ZrTaNb4W2S16 (Amm2)

This crystal was modelled from TaNb2WS8 (Pmm2; itself made from WS2 by substitution) by replacing 50% of the Ta by Zr in an ordered pattern.

How was it computed?
r2SCAN+D3(BJ): meta-GGA DFT (VASP), gave the structure
rev-vdW-DF2: plane-wave DFT (VASP), relaxed for itself
TASK: meta-GGA DFT (VASP), at the r2SCAN+D3(BJ) geometry

Computing times, on virtual CPUs of a shared Intel Xeon server
Method | k-points | One run
r2SCAN+D3(BJ) (VASP) | 5×5×3 | not given
r2SCAN+D3(BJ) (GPAW) | 5×5×3 | 34 min on 8 CPUs
rev-vdW-DF2 (VASP) | 5×5×3 | not given
TASK (VASP) | 5×5×3 | not given
One run is the wall time to compute the 24-atom cell from scratch, at fixed geometry with those k-points, plus any analysis of its bands, orbitals and charges, which differs between methods.

The formation energy's elemental references include the S8 molecule. TASK is a meta-GGA for band gaps, whose exchange depends strongly on the kinetic energy density, with LDA correlation. The density of states is a broadened average over interpolated bands, and can be 20% or more from the value at the Fermi level itself.

Where are the atoms?
Orthorhombic, Amm2 (No. 38), with a = 12.227 Å, b = 6.641 Å, c = 11.508 Å
S 8f (0.3695, 0.256, 0.4183), 8f (0.1232, 0.250, 0.0862), 4c (0.3688, 0, 0.1635), 4c (0.3768, 0, 0.6674), 4c (0.1257, 0, 0.3301), 4c (0.1261, 0, 0.8299)
Nb 4d (0, 0.251, 0.4137), 4e (1/2, 0.238, 0.0806)
Zr 2b (1/2, 0, 1/3)
Ta 2b (1/2, 0, 0.8411)
W 2a (0, 0, 0.1683), 2a (0, 0, 0.6687)

What does the calculation predict?
Property | r2SCAN+D3(BJ) | rev-vdW-DF2 | TASK
Formation energy (eV/atom) | −1.214 | −1.160 | n/a
Volume per atom (Å³) | 19.47 | 19.37 | n/a
Density of states within 0.4 eV of E_F (states/eV per atom) | 0.46 | 0.54 | 0.40

It has no band gap in r2SCAN+D3(BJ). The tight-binding model GFN1-xTB disagrees on the volume per atom, giving 17.21 Å³.